Relaxed structures: Co4Ni

Superlattices of Co4Ni and Co4Pd were built with (001) interfaces. Each has n planes of Ni and then n of Pd, and n was varied. Indices refer to the conventional cell of the ordered crystal (Immm). On the cubic axes of the simpler crystal in which Co and Ni aren't told apart, (001) is of the type {110}. Each stands free: its atoms and lattice relaxed, so the two kinds of layer share one in-plane lattice. The two pure crystals are given unstrained, in the same structure.

Co4Pd (Immm), spin-polarized, relaxed in PBEsol (VASP):
{"group": "Immm", "cell": {"a": 2.547, "b": 3.479, "c": 12.798}, "sites": [["Co", "4i", 0, 0, 0.2026], ["Co", "4i", 0, 0, 0.3877], ["Pd", "2a", 0, 0, 0]]}
